Crystal record: Y2Sc2AlInN6 (C2)

Y2Sc2AlInN6 was built from YScInN3 (Imm2; itself made from ScN by substitution) by replacing 50% of the In by Al in an ordered pattern.

Method
The geometry is from PBE (Quantum ESPRESSO, 80 Ry cutoff) under symmetry constraints. Single-point runs followed with the hybrid PBE0 (VASP). Values from the machine-learned potential SevenNet-0 follow a separate relaxation.

Computing times, on virtual CPUs of a shared server
Method | k-points | One run
PBE (Quantum ESPRESSO) | 5×5×5 | 4 min on 8 CPUs
mBJ (VASP) | 5×5×5 | not given
PBE0 (VASP) | 3×3×3 | not given
SevenNet-0 | n/a | under 1 s on 1 CPU
One run is the wall time to compute the 12-atom cell from scratch, at fixed geometry with those k-points, plus any analysis of its bands, orbitals and charges, which differs between methods.

The PBE0 k-mesh misses a band edge, which was reached by a step of 0.48 eV along the PBE bands.

Structure
data_Y2Sc2AlInN6
_symmetry_space_group_name_H-M 'C2'
_symmetry_Int_Tables_number 5
_cell_length_a 5.697
_cell_length_b 9.803
_cell_length_c 5.694
_cell_angle_alpha 90
_cell_angle_beta 109.77
_cell_angle_gamma 90
loop_
_atom_site_label
_atom_site_fract_x
_atom_site_fract_y
_atom_site_fract_z
N1 0.2264 0.0079 0.7716
N2 0.2482 0.8238 0.2506
N3 0.2395 0.1552 0.2392
Sc1 0 0.6693 0
Sc2 0 0.1643 0.5
Y1 0 0.8348 0.5
Y2 0 0.3392 0
Al1 0 0.019 0
In1 0 0.4994 0.5

Properties
Band gap (eV): PBE gives 1.10, PBE0 gives 2.92
Formation energy (eV/atom): PBE gives −1.245, SevenNet-0 gives −1.319
Volume per atom (Å³): PBE gives 12.47, SevenNet-0 gives 12.45
Bulk modulus (GPa): SevenNet-0 gives 176

In PBE the gap is indirect; the valence edge is mainly N p; the conduction edge is mainly Y d and Sc d.

Stability
At 0 K, SevenNet-0 finds no imaginary vibration at the zone centre. Its PBE energy of mixing from YScInN3 and YScAlN3 in the Imm2 structure is +3 meV/atom.